Relaxed structures: GaAlO3

Biaxial strain was applied to GaAlO3 in the (0001) plane. Positive strain is tensile. The atoms and the rest of the lattice relaxed, so that the only stress is the imposed one.

GaAlO3 (R-3), -1.6% biaxial strain in the (0001) plane, relaxed in PBE:
{"group": "R-3", "cell": {"a": 4.85, "c": 13.528}, "sites": [["Al", "6c", 0, 0, 0.1519], ["Ga", "6c", 0, 0, 0.3583], ["O", "18f", 0.0114, 0.3112, 0.7531]]}

GaAlO3 (R-3), -0.8% biaxial strain in the (0001) plane, relaxed in PBE:
{"group": "R-3", "cell": {"a": 4.89, "c": 13.463}, "sites": [["Al", "6c", 0, 0, 0.1515], ["Ga", "6c", 0, 0, 0.3588], ["O", "18f", 0.0112, 0.3107, 0.7531]]}

GaAlO3 (R-3), +0.8% biaxial strain in the (0001) plane, relaxed in PBE:
{"group": "R-3", "cell": {"a": 4.968, "c": 13.338}, "sites": [["Al", "6c", 0, 0, 0.1508], ["Ga", "6c", 0, 0, 0.3599], ["O", "18f", 0.0106, 0.3098, 0.753]]}

GaAlO3 (R-3), +1.6% biaxial strain in the (0001) plane, relaxed in PBE:
{"group": "R-3", "cell": {"a": 5.008, "c": 13.278}, "sites": [["Al", "6c", 0, 0, 0.1505], ["Ga", "6c", 0, 0, 0.3604], ["O", "18f", 0.0103, 0.3093, 0.753]]}

GaAlO3 (R-3), +1.6% biaxial strain in the (0001) plane, other dimensions held, relaxed in PBE:
{"group": "R-3", "cell": {"a": 5.008, "c": 13.4}, "sites": [["Al", "6c", 0, 0, 0.1508], ["Ga", "6c", 0, 0, 0.3602], ["O", "18f", 0.0103, 0.3095, 0.7531]]}
